Crystal record: Ta8CP3 (P422)

This crystal was built from Ta2B (I4/mcm) by replacing 75% of the B by P in an ordered pattern, then replacing B by C.

The geometry is from r2SCAN (VASP, 520 eV cutoff) under symmetry constraints. Values from the machine-learned potential SevenNet-l3i5 and GAM (VASP) follow a separate relaxation.

Computing times, on virtual CPUs of a shared Intel Xeon server
Method | k-points | One run
r2SCAN (VASP) | 7×6×6 | 3.1 min on 4 CPUs
GAM (VASP) | 7×6×6 | 4.2 min on 1 CPU
SevenNet-l3i5 | n/a | under 1 s on 1 CPU
One run is the wall time to compute the 12-atom cell from scratch, at fixed geometry with those k-points, plus any analysis of its bands, orbitals and charges, which differs between methods.

The formation energy's elemental references include diamond-cubic C and orthorhombic P. GAM is a nonseparable gradient functional of the Minnesota family, made for molecules, including those with transition metals. The density of states is a broadened average over interpolated bands, and can be 20% or more from the value at the Fermi level itself.

{"space_group": "P422 (No. 89)", "abc_angstrom": [5.834, 5.834, 5.27], "angles": [90, 90, 90], "sites": [["P", "1b", 0, 0, 0.5], ["P", "1c", 0.5, 0.5, 0], ["P", "1a", 0, 0, 0], ["C", "1d", 0.5, 0.5, 0.5], ["Ta", "8p", 0.3377, 0.1759, 0.2575]]}

At 0 K, SevenNet-l3i5 finds no imaginary vibration in a supercell of 24 atoms.

Method | Formation energy (eV/atom) | Volume per atom (Å³) | Bulk modulus (GPa) | Density of states within 0.4 eV of E_F (states/eV per atom)
r2SCAN | −0.494 | 14.95 | n/a | 0.52
SevenNet-l3i5 | −0.535 | 15.14 | 226 | n/a
GAM | −0.548 | 14.21 | n/a | 0.54

It has no band gap in r2SCAN, and the states at the Fermi level are mainly Ta d.